Ag3Tl3Te5Se (Cm)

Ag3Tl3Te5Se was built from AgInSe2 (R-3m) by replacing In by Tl, then replacing 83.3% of the Se by Te in an ordered pattern.

How was it computed?
Our DFT code relaxed the cell in r2SCAN, with our DFT code's soft PAW datasets, plane waves to 500 eV, Gaussian smearing of 0.1 eV. A copy was also relaxed with the hybrid HSE06 (our DFT code) and PBEsol (our DFT code).

Computing times, on virtual CPUs of a shared AMD EPYC server
Method | k-points | One run
r2SCAN (our DFT code) | 5×5×5 | 2.9 min on 2 CPUs
PBEsol (our DFT code) | 5×5×5 | 3.3 min on 1 CPU
r2SCAN+SOC (our DFT code) | 5×5×5 | 4.5 min on 4 CPUs
HSE06 (our DFT code) | 5×5×5 | 5.7 min on 8 CPUs
HSE06 (VASP) | 6×6×6 | not given
One run is the wall time to compute the 12-atom cell from scratch, at fixed geometry with those k-points, plus any analysis of its bands, orbitals and charges, which differs between methods. HSE06 (VASP) takes its exact exchange from every second k-point along each axis.

HSE06 tends to make a metal's bands too wide and its moments too large, so a GGA is often nearer to measurement. The density of states is a broadened average over interpolated bands, and can be 20% or more from the value at the Fermi level itself.

Where are the atoms?
{"space_group": "Cm (No. 8)", "abc_angstrom": [7.417, 12.817, 7.395], "angles": [90, 109.68, 90], "sites": [["Te", "4b", 0.2412, 0.1654, 0.2173], ["Te", "2a", 0.7376, 0, 0.2204], ["Te", "4b", 0.2591, 0.334, 0.7832], ["Se", "2a", 0.2581, 0, 0.7691], ["Ag", "2a", 0.0087, 0, 0.9958], ["Ag", "4b", 0.4929, 0.1613, 0.995], ["Tl", "4b", 0.0107, 0.1597, 0.5095], ["Tl", "2a", 0.4877, 0, 0.505]]}

What does the calculation predict?
Property | r2SCAN | HSE06 | PBEsol
Formation energy (eV/atom) | −0.128 | −0.088 | −0.088
Volume per atom (Å³) | 27.58 | 27.24 | 26.39
Bulk modulus (GPa) | n/a | n/a | 53
Density of states within 0.4 eV of E_F (states/eV per atom) | 0.61 | 0.51 | 0.60
Shear modulus (GPa) | n/a | n/a | 18

It has no band gap in r2SCAN, and the states at the Fermi level are mainly Te p. It has none in HSE06 either.

What is known of its stability?
At 0 K, r2SCAN finds no imaginary vibration at the zone centre. Its r2SCAN energy of mixing from AgTlSe2 and AgTlTe2 in the R-3m structure is +3 meV/atom.